Relaxed structures: Ni3Fe

In Ni3Fe, every Ni atom was replaced by Co, Pd, Pt or Au. Each began in the structure of Ni3Fe, and the atoms and the lattice relaxed within its symmetry.

Pt3Fe (C2/m), spin-polarized, relaxed in PBE (VASP):
{"group": "C2/m", "cell": {"a": 9.199, "b": 2.761, "c": 4.788, "beta": 100.85}, "sites": [["Fe", "2a", 0, 0, 0], ["Pt", "2d", 0, 0.5, 0.5], ["Pt", "4i", 0.2437, 0.5, 0.2437]]}

Pd3Fe (C2/m), held on the lattice of Ni3Fe, spin-polarized, relaxed in PBE (VASP):
{"group": "C2/m", "cell": {"a": 8.302, "b": 2.499, "c": 4.349, "beta": 99.94}, "sites": [["Fe", "2a", 0, 0, 0], ["Pd", "2d", 0, 0.5, 0.5], ["Pd", "4i", 0.2452, 0.5, 0.2436]]}
